Relaxed structures: ZnSiCl6

One point defect at a time was put into ZnSiCl6: Zn vacancy; Si-on-Zn antisite. The perfect cell has 32 atoms. Its lattice was held, and the atoms relaxed.

ZnSiCl6 (R-3), relaxed in r2SCAN (VASP):
{"group": "R-3", "cell": {"a": 5.946, "c": 16.058}, "sites": [["Cl", "18f", 0.0042, 0.6949, 0.0792], ["Si", "3a", 0, 0, 0], ["Zn", "3b", 0, 0, 0.5]]}

ZnSiCl6 (R-3), relaxed in PBE (GPAW):
{"group": "R-3", "cell": {"a": 6.057, "c": 16.163}, "sites": [["Cl", "18f", 0.0083, 0.3089, 0.0793], ["Si", "3a", 0, 0, 0], ["Zn", "3b", 0, 0, 0.5]]}

A neutral Zn vacancy in ZnSiCl6 (R-3), 32-atom cell, spin-polarized, relaxed in r2SCAN (VASP):
{"group": "R-3", "cell": {"a": 11.892, "c": 16.058}, "sites": [["Cl", "18f", 0.0002, 0.8462, 0.0784], ["Cl", "18f", 0.0019, 0.3477, 0.0852], ["Cl", "18f", 0.0062, 0.1753, 0.2556], ["Cl", "18f", 0.0209, 0.8343, 0.4077], ["Si", "3a", 0, 0, 0], ["Si", "9e", 0, 0.5, 0], ["Zn", "9d", 0, 0.5, 0.5]]}

A neutral Zn vacancy in ZnSiCl6 (R-3), 32-atom cell, spin-polarized, relaxed in PBE (GPAW):
{"group": "R-3", "cell": {"a": 12.114, "c": 16.163}, "sites": [["Cl", "18f", 0.0001, 0.6516, 0.9139], ["Cl", "18f", 0.0012, 0.1531, 0.9215], ["Cl", "18f", 0.0059, 0.177, 0.2564], ["Cl", "18f", 0.0229, 0.8354, 0.4075], ["Si", "3a", 0, 0, 0], ["Si", "9e", 0, 0.5, 0], ["Zn", "9d", 0, 0.5, 0.5]]}

A neutral Si-on-Zn antisite in ZnSiCl6 (R-3), 32-atom cell, relaxed in r2SCAN (VASP):
{"group": "R-3", "cell": {"a": 11.892, "c": 16.058}, "sites": [["Cl", "18f", 0.0018, 0.3491, 0.0822], ["Cl", "18f", 0.0027, 0.1551, 0.9211], ["Cl", "18f", 0.0111, 0.829, 0.4087], ["Cl", "18f", 0.0113, 0.1795, 0.254], ["Si", "3a", 0, 0, 0], ["Si", "3b", 0, 0, 0.5], ["Si", "9e", 0, 0.5, 0], ["Zn", "9d", 0, 0.5, 0.5]]}

A neutral Si-on-Zn antisite in ZnSiCl6 (R-3), 32-atom cell, relaxed in PBE (GPAW):
{"group": "R-3", "cell": {"a": 12.114, "c": 16.163}, "sites": [["Cl", "18f", 0.0015, 0.6513, 0.918], ["Cl", "18f", 0.0044, 0.1552, 0.9211], ["Cl", "18f", 0.0117, 0.1817, 0.2541], ["Cl", "18f", 0.0144, 0.8326, 0.4096], ["Si", "3a", 0, 0, 0], ["Si", "3b", 0, 0, 0.5], ["Si", "9e", 0, 0.5, 0], ["Zn", "9d", 0, 0.5, 0.5]]}
